Relaxed structures from a DFT study of Y on Ga's site in GaP (F-43m); neutral

They can include metastable forms, forms that only their symmetry keeps from distorting, and reference structures, such as a clean host or a free molecule. Many lattices were held, and may come from another functional.

A supercell with the defect (31 Ga, 32 P and 1 Y atoms), relaxed in r2SCAN:
64
Lattice="0 10.9335 0 -10.9335 0 0 0 0 10.9335" pbc="T T T"
Ga -8.153 2.77 0.006
Ga -10.932 5.457 0.002
Ga -5.465 5.458 0.002
Ga -2.777 8.145 0.006
Y -10.931 10.924 0.002
Ga -5.465 10.924 0.002
P -4.1 1.359 1.369
P -6.807 4.116 1.374
P -1.366 4.092 1.369
P -9.564 6.823 1.369
P -4.123 6.799 1.375
P -6.831 9.557 1.369
P -9.415 1.508 1.519
P -1.515 9.408 1.518
Ga -5.464 2.725 2.736
Ga -8.197 5.459 2.736
Ga -2.733 5.456 2.736
Ga -5.467 8.19 2.736
Ga -10.928 2.77 2.781
Ga -0.003 8.145 2.78
Ga -8.153 10.928 2.781
Ga -2.777 10.92 2.781
P -6.807 1.363 4.126
P -1.366 1.359 4.103
P -9.559 4.116 4.126
P -4.099 4.091 4.102
P -6.832 6.824 4.102
P -1.371 6.799 4.127
P -9.564 9.556 4.103
P -4.123 9.551 4.126
Ga -8.197 2.725 5.47
Ga -2.733 2.725 5.467
Ga -10.932 5.458 5.468
Ga -5.465 5.458 5.468
Ga -8.197 8.19 5.466
Ga -2.733 8.19 5.47
Ga -10.932 10.924 5.468
Ga -5.465 10.924 5.468
P -9.564 1.359 6.834
P -4.123 1.363 6.81
P -6.832 4.091 6.835
P -1.371 4.116 6.81
P -9.559 6.799 6.81
P -4.099 6.824 6.835
P -6.807 9.551 6.81
P -1.366 9.557 6.834
Ga -5.467 2.725 8.2
Ga -0.003 2.77 8.156
Ga -8.197 5.456 8.201
Ga -2.733 5.459 8.201
Ga -10.928 8.145 8.156
Ga -5.463 8.19 8.201
Ga -8.153 10.92 8.156
Ga -2.777 10.928 8.156
P -1.515 1.507 9.419
P -9.415 9.408 9.418
P -6.83 1.359 9.567
P -9.564 4.092 9.567
P -4.123 4.116 9.562
P -6.807 6.799 9.562
P -1.366 6.823 9.567
P -4.1 9.557 9.568
Ga -2.777 2.77 10.931
Ga -8.153 8.145 10.931

A supercell with the defect (107 Ga, 108 P and 1 Y atoms), relaxed in r2SCAN:
216
Lattice="0 16.4002 0 -16.4002 0 0 0 0 16.4002" pbc="T T T"
Ga -10.931 0 0
Ga -5.469 0 0
Y 0 0 0
Ga -8.2 2.736 0
Ga -13.613 2.787 0.006
Ga -10.909 5.491 -0.002
Ga -5.491 5.491 0.002
Ga 0 5.469 0
Ga -13.665 8.2 0
Ga -8.2 8.2 0
Ga -2.736 8.2 0
Ga -10.909 10.909 0.002
Ga -5.491 10.909 -0.002
Ga 0 10.931 0
Ga -2.787 13.613 0.006
Ga -8.2 13.665 0
P -9.566 1.367 1.367
P -4.103 1.369 1.368
P -12.26 4.14 1.372
P -6.837 4.103 1.368
P -1.368 4.103 1.368
P -15.033 6.835 1.367
P -9.556 6.844 1.372
P -4.103 6.837 1.368
P -12.297 9.563 1.368
P -6.844 9.556 1.372
P -1.367 9.566 1.367
P -15.032 12.297 1.368
P -9.563 12.297 1.368
P -4.14 12.26 1.372
P -12.297 15.032 1.368
P -6.835 15.033 1.367
P -14.878 1.522 1.522
P -1.522 14.878 1.522
Ga -8.2 0 2.736
Ga -10.925 2.737 2.737
Ga -5.47 2.735 2.735
Ga -13.663 5.475 2.737
Ga -8.199 5.469 2.737
Ga -2.735 5.47 2.735
Ga -10.932 8.201 2.737
Ga -5.469 8.199 2.737
Ga 0 8.2 2.736
Ga -13.665 10.93 2.735
Ga -8.201 10.932 2.737
Ga -2.737 10.925 2.737
Ga -10.93 13.665 2.735
Ga -5.475 13.663 2.737
Ga -13.613 0.006 2.787
Ga -16.394 2.787 2.787
Ga -0.006 13.613 2.787
Ga -2.787 16.394 2.787
P -12.26 1.372 4.14
P -6.837 1.368 4.103
P -1.368 1.369 4.103
P -15.028 4.14 4.14
P -9.563 4.104 4.104
P -4.1 4.101 4.1
P -12.296 6.837 4.104
P -6.833 6.833 4.103
P -1.368 6.837 4.103
P -15.032 9.563 4.103
P -9.567 9.567 4.103
P -4.104 9.563 4.104
P -12.3 12.3 4.1
P -6.837 12.296 4.104
P -1.372 12.26 4.14
P -15.032 15.032 4.103
P -9.563 15.032 4.103
P -4.14 15.028 4.14
Ga -10.909 -0.002 5.491
Ga -5.491 0.002 5.491
Ga 0 0 5.469
Ga -13.663 2.737 5.475
Ga -8.199 2.737 5.469
Ga -2.735 2.735 5.47
Ga -10.932 5.468 5.469
Ga -5.467 5.467 5.467
Ga -0.002 5.491 5.491
Ga -13.663 8.201 5.469
Ga -8.2 8.2 5.468
Ga -2.737 8.199 5.469
Ga -10.933 10.933 5.467
Ga -5.469 10.932 5.469
Ga 0.002 10.909 5.491
Ga -13.665 13.665 5.47
Ga -8.201 13.663 5.469
Ga -2.737 13.663 5.475
P -15.033 1.367 6.835
P -9.556 1.372 6.844
P -4.103 1.368 6.837
P -12.296 4.104 6.837
P -6.833 4.103 6.833
P -1.368 4.103 6.837
P -15.028 6.844 6.844
P -9.566 6.834 6.834
P -4.103 6.833 6.833
P -12.297 9.567 6.833
P -6.834 9.566 6.834
P -1.372 9.556 6.844
P -15.032 12.297 6.837
P -9.567 12.297 6.833
P -4.104 12.296 6.837
P -12.297 15.032 6.837
P -6.844 15.028 6.844
P -1.367 15.033 6.835
Ga -13.665 0 8.2
Ga -8.2 0 8.2
Ga -2.736 0 8.2
Ga -10.932 2.737 8.201
Ga -5.469 2.737 8.199
Ga 0 2.736 8.2
Ga -13.663 5.469 8.201
Ga -8.2 5.468 8.2
Ga -2.737 5.469 8.199
Ga -10.932 8.2 8.2
Ga -5.468 8.2 8.2
Ga 0 8.2 8.2
Ga -13.663 10.932 8.199
Ga -8.2 10.932 8.2
Ga -2.737 10.932 8.201
Ga -10.932 13.663 8.199
Ga -5.469 13.663 8.201
Ga 0 13.665 8.2
P -12.297 1.368 9.563
P -6.844 1.372 9.556
P -1.367 1.367 9.566
P -15.032 4.103 9.563
P -9.567 4.103 9.567
P -4.104 4.104 9.563
P -12.297 6.833 9.567
P -6.834 6.834 9.566
P -1.372 6.844 9.556
P -15.028 9.556 9.556
P -9.566 9.566 9.566
P -4.103 9.567 9.567
P -12.296 12.296 9.563
P -6.833 12.297 9.567
P -1.368 12.297 9.563
P -15.033 15.033 9.566
P -9.556 15.028 9.556
P -4.103 15.032 9.563
Ga -10.909 0.002 10.909
Ga -5.491 -0.002 10.909
Ga 0 0 10.931
Ga -13.665 2.735 10.93
Ga -8.201 2.737 10.932
Ga -2.737 2.737 10.925
Ga -10.933 5.467 10.933
Ga -5.469 5.468 10.932
Ga 0.002 5.491 10.909
Ga -13.663 8.199 10.932
Ga -8.2 8.2 10.932
Ga -2.737 8.201 10.932
Ga -10.932 10.932 10.932
Ga -5.467 10.933 10.933
Ga -0.002 10.909 10.909
Ga -13.663 13.663 10.925
Ga -8.199 13.663 10.932
Ga -2.735 13.665 10.93
P -15.032 1.369 12.297
P -9.563 1.368 12.297
P -4.14 1.372 12.26
P -12.3 4.101 12.3
P -6.837 4.104 12.296
P -1.372 4.14 12.26
P -15.032 6.837 12.297
P -9.567 6.833 12.297
P -4.104 6.837 12.296
P -12.296 9.563 12.296
P -6.833 9.567 12.297
P -1.368 9.563 12.297
P -15.028 12.26 12.26
P -9.563 12.296 12.296
P -4.1 12.3 12.3
P -12.26 15.028 12.26
P -6.837 15.032 12.297
P -1.368 15.032 12.297
Ga -2.787 0.006 13.613
Ga -0.006 2.787 13.613
Ga -16.394 13.613 13.613
Ga -13.613 16.394 13.613
Ga -8.2 0 13.665
Ga -10.93 2.735 13.665
Ga -5.475 2.737 13.663
Ga -13.665 5.47 13.665
Ga -8.201 5.469 13.663
Ga -2.737 5.475 13.663
Ga -10.932 8.199 13.663
Ga -5.469 8.201 13.663
Ga 0 8.2 13.665
Ga -13.663 10.925 13.663
Ga -8.199 10.932 13.663
Ga -2.735 10.93 13.665
Ga -10.925 13.663 13.663
Ga -5.47 13.665 13.665
P -1.522 1.522 14.878
P -14.878 14.878 14.878
P -12.297 1.369 15.032
P -6.835 1.367 15.033
P -15.032 4.103 15.032
P -9.563 4.103 15.032
P -4.14 4.14 15.028
P -12.297 6.837 15.032
P -6.844 6.844 15.028
P -1.367 6.835 15.033
P -15.033 9.566 15.033
P -9.556 9.556 15.028
P -4.103 9.563 15.032
P -12.26 12.26 15.028
P -6.837 12.297 15.032
P -1.368 12.297 15.032
P -9.566 15.033 15.033
P -4.103 15.032 15.032
Ga -2.787 2.787 16.394
Ga -13.613 13.613 16.394

A supercell with the defect (31 Ga, 32 P and 1 Y atoms), relaxed in HSE06 with r2SCAN's correction to the forces for the k-mesh:
64
Lattice="0 10.9251 0 -10.9251 0 0 0 0 10.9251" pbc="T T T"
Ga -5.463 0 0
Ga -8.148 2.777 0.003
Ga -5.464 5.462 0.001
Ga 0 5.462 0
Ga -2.778 8.147 0.003
Y -0.004 10.921 0.005
P -4.098 1.367 1.366
P -6.804 4.122 1.372
P -1.366 4.099 1.366
P -9.558 6.828 1.366
P -4.121 6.804 1.371
P -6.826 9.559 1.366
P -9.41 1.515 1.513
P -1.518 9.407 1.518
Ga -5.461 2.732 2.733
Ga -8.193 5.464 2.733
Ga -2.733 5.46 2.733
Ga -5.465 8.192 2.733
Ga -8.149 0.003 2.777
Ga -10.921 2.776 2.777
Ga -0.003 8.147 2.778
Ga -2.778 10.922 2.778
P -6.803 1.372 4.121
P -1.366 1.367 4.098
P -9.552 4.122 4.121
P -4.097 4.097 4.096
P -6.828 6.829 4.096
P -1.371 6.804 4.121
P -9.558 9.559 4.098
P -4.121 9.554 4.121
Ga -5.463 -0.001 5.464
Ga 0 0 5.463
Ga -8.193 2.732 5.464
Ga -2.733 2.732 5.461
Ga -5.463 5.462 5.463
Ga -0.001 5.462 5.464
Ga -8.193 8.192 5.461
Ga -2.733 8.192 5.465
P -9.558 1.367 6.826
P -4.12 1.372 6.803
P -6.827 4.097 6.827
P -1.372 4.122 6.804
P -9.552 6.804 6.803
P -4.096 6.829 6.828
P -6.804 9.553 6.804
P -1.366 9.559 6.826
Ga -2.776 0.004 8.149
Ga -0.003 2.776 8.149
Ga -10.921 8.148 8.149
Ga -8.148 10.922 8.148
Ga -5.464 2.732 8.193
Ga -8.193 5.461 8.193
Ga -2.733 5.464 8.193
Ga -5.461 8.192 8.193
P -1.512 1.515 9.41
P -9.41 9.413 9.41
P -6.826 1.368 9.558
P -9.558 4.099 9.558
P -4.121 4.122 9.552
P -6.803 6.804 9.552
P -1.366 6.828 9.558
P -4.098 9.559 9.558
Ga -2.777 2.776 10.921
Ga -8.149 8.149 10.921

A supercell with the defect (31 Ga, 32 P and 1 Y atoms), relaxed in PBEsol with r2SCAN's correction to the forces for the k-mesh:
64
Lattice="0 10.9486 0 -10.9486 0 0 0 0 10.9486" pbc="T T T"
Ga -5.475 -0.001 0.001
Y -0.001 -0.001 0.001
Ga -8.168 2.781 0.003
Ga -5.475 5.474 0.001
Ga -0.001 5.474 0.001
Ga -2.782 8.167 0.003
P -4.106 1.37 1.369
P -6.819 4.13 1.374
P -1.369 4.108 1.369
P -9.579 6.842 1.369
P -4.129 6.82 1.374
P -6.841 9.58 1.369
P -9.436 1.512 1.511
P -1.511 9.438 1.511
Ga -5.473 2.737 2.739
Ga -8.211 5.475 2.739
Ga -2.739 5.472 2.739
Ga -5.477 8.21 2.739
Ga -8.168 0.001 2.782
Ga -10.947 2.781 2.782
Ga -0.003 8.167 2.782
Ga -2.782 10.946 2.782
P -6.819 1.376 4.129
P -1.369 1.37 4.106
P -9.573 4.13 4.129
P -4.105 4.106 4.105
P -6.842 6.843 4.105
P -1.374 6.82 4.129
P -9.579 9.58 4.106
P -4.129 9.574 4.129
Ga -5.475 -0.001 5.475
Ga -0.001 -0.001 5.475
Ga -8.211 2.737 5.477
Ga -2.739 2.737 5.473
Ga -5.475 5.474 5.475
Ga -0.001 5.474 5.475
Ga -8.211 8.21 5.473
Ga -2.739 8.21 5.477
P -9.579 1.37 6.841
P -4.129 1.376 6.819
P -6.842 4.106 6.842
P -1.374 4.13 6.819
P -9.573 6.82 6.819
P -4.105 6.843 6.842
P -6.819 9.574 6.819
P -1.369 9.58 6.841
Ga -2.782 0.001 8.168
Ga -5.477 2.737 8.211
Ga -0.003 2.781 8.168
Ga -8.211 5.472 8.211
Ga -2.739 5.475 8.211
Ga -10.947 8.167 8.168
Ga -5.473 8.21 8.211
Ga -8.168 10.946 8.168
P -1.511 1.512 9.436
P -9.436 9.438 9.436
P -6.841 1.37 9.579
P -9.579 4.108 9.579
P -4.129 4.13 9.573
P -6.819 6.82 9.573
P -1.369 6.842 9.579
P -4.106 9.58 9.579
Ga -2.782 2.781 10.947
Ga -8.168 8.167 10.947
